Relaxed structures: CaSnO3

In CaSnO3, every O atom was replaced by S or Se. Each began in the structure of CaSnO3, and the atoms and the lattice relaxed within its symmetry.

CaSnS3 (Pnma), relaxed in r2SCAN:
{"group": "Pnma", "cell": {"a": 7.031, "b": 9.593, "c": 6.637}, "sites": [["Ca", "4c", 0.0928, 0.25, 0.466], ["S", "4c", 0.0432, 0.75, 0.1332], ["S", "8d", 0.1891, 0.5639, 0.6839], ["Sn", "4a", 0, 0, 0]]}

CaSnS3 (Pnma), relaxed in PBEsol:
{"group": "Pnma", "cell": {"a": 7.007, "b": 9.488, "c": 6.596}, "sites": [["Ca", "4c", 0.0952, 0.25, 0.4641], ["S", "4c", 0.0463, 0.75, 0.1376], ["S", "8d", 0.1875, 0.5643, 0.6815], ["Sn", "4a", 0, 0, 0]]}

CaSnSe3 (Pnma), unstable to distortion according to a learned potential, relaxed in r2SCAN:
{"group": "Pnma", "cell": {"a": 7.405, "b": 10.065, "c": 6.969}, "sites": [["Ca", "4c", 0.1, 0.25, 0.4616], ["Se", "4c", 0.0451, 0.75, 0.1402], ["Se", "8d", 0.1867, 0.5655, 0.6813], ["Sn", "4a", 0, 0, 0]]}

CaSnSe3 (Pnma), unstable to distortion according to a learned potential, relaxed in PBEsol:
{"group": "Pnma", "cell": {"a": 7.399, "b": 9.889, "c": 6.915}, "sites": [["Ca", "4c", 0.1036, 0.25, 0.4587], ["Se", "4c", 0.0499, 0.75, 0.1465], ["Se", "8d", 0.1837, 0.5642, 0.6766], ["Sn", "4a", 0, 0, 0]]}

CaSnSe3 (Pnma), unstable to distortion according to a learned potential, relaxed in r2SCAN+D3(BJ):
{"group": "Pnma", "cell": {"a": 7.381, "b": 9.983, "c": 6.904}, "sites": [["Ca", "4c", 0.1025, 0.25, 0.4603], ["Se", "4c", 0.0449, 0.75, 0.1425], ["Se", "8d", 0.1848, 0.5651, 0.6784], ["Sn", "4a", 0, 0, 0]]}
